Relaxed structures: SrCa4Mg

Films of SrCa4Mg were cut with (110) or (101) faces. Each has the bulk's composition, and bare surfaces. Indices refer to the conventional cell of the ordered crystal (P4/mmm). The in-plane lattice was held at the bulk's, and all atoms relaxed.

The (110) surface of SrCa4Mg (P4/mmm), 8.5 Å film, relaxed in r2SCAN:
18
Lattice="14.9175 0 0 0 5.77 0 0 0 18.6694" pbc="T T F"
Sr 0 2.885 6.266
Ca 2.913 0 6.575
Mg 7.459 0 6.621
Ca 12.005 0 6.575
Ca 5.504 2.885 6.585
Ca 9.414 2.885 6.585
Sr 0 0 9.335
Ca 5.492 0 9.335
Ca 9.425 0 9.335
Ca 2.809 2.885 9.335
Mg 7.459 2.885 9.335
Ca 12.108 2.885 9.335
Mg 7.459 0 12.049
Ca 2.913 0 12.095
Ca 12.005 0 12.095
Ca 5.504 2.885 12.084
Ca 9.414 2.885 12.084
Sr 0 2.885 12.404

The (110) surface of SrCa4Mg (P4/mmm), 8.5 Å film, relaxed in PBEsol:
18
Lattice="14.574 0 0 0 5.6734 0 0 0 18.6694" pbc="T T F"
Sr 0 2.837 6.342
Ca 2.838 0 6.617
Mg 7.287 0 6.628
Ca 11.736 0 6.617
Ca 5.368 2.837 6.599
Ca 9.206 2.837 6.599
Sr 0 0 9.335
Ca 5.365 0 9.335
Ca 9.209 0 9.335
Ca 2.754 2.837 9.335
Mg 7.287 2.837 9.335
Ca 11.82 2.837 9.335
Mg 7.287 0 12.042
Ca 2.838 0 12.052
Ca 11.736 0 12.052
Ca 5.368 2.837 12.07
Ca 9.206 2.837 12.07
Sr 0 2.837 12.327

The (101) surface of SrCa4Mg (P4/mmm), 11.6 Å film, relaxed in r2SCAN:
18
Lattice="15.4654 0 0 0 4.08 0 0 0 23.5981" pbc="T T F"
Ca 8.886 0 6.605
Ca 2.688 2.04 6.817
Sr 14.531 0 7.737
Mg 6.304 2.04 7.81
Ca 11.087 2.04 9.085
Ca 4.196 0 9.537
Ca 7.915 0 10.247
Ca 1.153 2.04 10.615
Sr 13.294 0 11.799
Mg 5.562 2.04 11.799
Ca 9.971 2.04 12.983
Ca 3.209 0 13.351
Ca 6.928 0 14.061
Ca 0.037 2.04 14.513
Mg 4.82 2.04 15.788
Sr 12.058 0 15.861
Ca 8.435 2.04 16.781
Ca 2.238 0 16.993

The (101) surface of SrCa4Mg (P4/mmm), 11.6 Å film, relaxed in PBEsol:
18
Lattice="15.1161 0 0 0 4.0117 0 0 0 23.5981" pbc="T T F"
Ca 8.826 0 6.703
Ca 2.599 2.006 6.893
Sr 14.135 0 7.793
Mg 6.205 2.006 7.839
Ca 10.85 2.006 9.198
Ca 4.098 0 9.549
Ca 7.758 0 10.271
Ca 1.108 2.006 10.6
Sr 12.994 0 11.799
Mg 5.436 2.006 11.799
Ca 9.764 2.006 12.998
Ca 3.114 0 13.327
Ca 6.775 0 14.05
Ca 0.023 2.006 14.4
Sr 11.854 0 15.805
Mg 4.667 2.006 15.759
Ca 8.273 2.006 16.705
Ca 2.046 0 16.895
